Relaxed structures: MnPSe4

Sheets with different numbers of (100) layers were taken from layered MnPSe4, stacked as in the bulk. Indices refer to the conventional cell of the ordered crystal (C2/m). Each sheet stands free in vacuum, and its atoms and in-plane lattice relaxed.

A sheet of MnPSe4 (C2/m), 1 layer, spin-polarized, relaxed in rVV10:
6
Lattice="6.1989 0 0 0 3.5373 0 0 0 15.8576" pbc="T T F"
Se 4.205 0 6.494
Se 1.037 1.769 6.53
Mn 0 0 7.929
P 3.099 1.769 7.929
Se 5.162 1.769 9.328
Se 1.994 0 9.364

A sheet of MnPSe4 (C2/m), 2 layers, spin-polarized, relaxed in rVV10:
12
Lattice="6.2127 0 0 0 3.5468 0 0 0 21.757" pbc="T T F"
Se 4.21 0 6.478
Se 1.027 1.773 6.515
Mn 6.205 0 7.917
P 3.095 1.773 7.901
Se 1.991 0 9.342
Se 5.166 1.773 9.309
Se 0.029 0 12.448
Se 3.204 1.773 12.415
Mn 5.202 1.773 13.84
P 2.1 0 13.856
Se 4.168 0 15.242
Se 0.985 1.773 15.279
